Relaxed structures: Co10NiCu

Biaxial strain was applied to Co10NiCu in the (0001) plane. Positive strain is tensile. The atoms and the rest of the lattice relaxed, so that the only stress is the imposed one.

Co10NiCu (P3m1), -1.6% biaxial strain in the (0001) plane, spin-polarized, relaxed in PBE (GPAW):
{"group": "P3m1", "cell": {"a": 2.461, "c": 24.651}, "sites": [["Co", "1a", 0, 0, 0.1254], ["Co", "1a", 0, 0, 0.291], ["Co", "1a", 0, 0, 0.456], ["Co", "1a", 0, 0, 0.6207], ["Co", "1a", 0, 0, 0.796], ["Co", "1c", "2/3", "1/3", 0.0436], ["Co", "1c", "2/3", "1/3", 0.2088], ["Co", "1c", "2/3", "1/3", 0.3739], ["Co", "1c", "2/3", "1/3", 0.5396], ["Co", "1c", "2/3", "1/3", 0.8765], ["Cu", "1c", "2/3", "1/3", 0.7083], ["Ni", "1a", 0, 0, 0.9602]]}

Co10NiCu (P3m1), -0.8% biaxial strain in the (0001) plane, spin-polarized, relaxed in PBE (GPAW):
{"group": "P3m1", "cell": {"a": 2.482, "c": 24.546}, "sites": [["Co", "1a", 0, 0, 0.1253], ["Co", "1a", 0, 0, 0.2909], ["Co", "1a", 0, 0, 0.4559], ["Co", "1a", 0, 0, 0.6207], ["Co", "1a", 0, 0, 0.796], ["Co", "1c", "2/3", "1/3", 0.0436], ["Co", "1c", "2/3", "1/3", 0.2088], ["Co", "1c", "2/3", "1/3", 0.374], ["Co", "1c", "2/3", "1/3", 0.5397], ["Co", "1c", "2/3", "1/3", 0.8764], ["Cu", "1c", "2/3", "1/3", 0.7083], ["Ni", "1a", 0, 0, 0.9602]]}

Co10NiCu (P3m1), +0.8% biaxial strain in the (0001) plane, spin-polarized, relaxed in PBE (GPAW):
{"group": "P3m1", "cell": {"a": 2.522, "c": 24.333}, "sites": [["Co", "1a", 0, 0, 0.1252], ["Co", "1a", 0, 0, 0.2908], ["Co", "1a", 0, 0, 0.4559], ["Co", "1a", 0, 0, 0.6207], ["Co", "1a", 0, 0, 0.7961], ["Co", "1c", "2/3", "1/3", 0.0435], ["Co", "1c", "2/3", "1/3", 0.2088], ["Co", "1c", "2/3", "1/3", 0.3741], ["Co", "1c", "2/3", "1/3", 0.5398], ["Co", "1c", "2/3", "1/3", 0.8764], ["Cu", "1c", "2/3", "1/3", 0.7084], ["Ni", "1a", 0, 0, 0.9602]]}

Co10NiCu (P3m1), +1.6% biaxial strain in the (0001) plane, spin-polarized, relaxed in PBE (GPAW):
{"group": "P3m1", "cell": {"a": 2.542, "c": 24.224}, "sites": [["Co", "1a", 0, 0, 0.1252], ["Co", "1a", 0, 0, 0.2908], ["Co", "1a", 0, 0, 0.4559], ["Co", "1a", 0, 0, 0.6207], ["Co", "1a", 0, 0, 0.7961], ["Co", "1c", "2/3", "1/3", 0.0435], ["Co", "1c", "2/3", "1/3", 0.2088], ["Co", "1c", "2/3", "1/3", 0.3741], ["Co", "1c", "2/3", "1/3", 0.5399], ["Co", "1c", "2/3", "1/3", 0.8764], ["Cu", "1c", "2/3", "1/3", 0.7084], ["Ni", "1a", 0, 0, 0.9602]]}

Co10NiCu (P3m1), +1.6% biaxial strain in the (0001) plane, other dimensions held, spin-polarized, relaxed in PBE (GPAW):
{"group": "P3m1", "cell": {"a": 2.542, "c": 24.44}, "sites": [["Co", "1a", 0, 0, 0.1252], ["Co", "1a", 0, 0, 0.2907], ["Co", "1a", 0, 0, 0.4557], ["Co", "1a", 0, 0, 0.6205], ["Co", "1a", 0, 0, 0.7963], ["Co", "1c", "2/3", "1/3", 0.0437], ["Co", "1c", "2/3", "1/3", 0.2089], ["Co", "1c", "2/3", "1/3", 0.374], ["Co", "1c", "2/3", "1/3", 0.5398], ["Co", "1c", "2/3", "1/3", 0.8765], ["Cu", "1c", "2/3", "1/3", 0.7084], ["Ni", "1a", 0, 0, 0.9603]]}
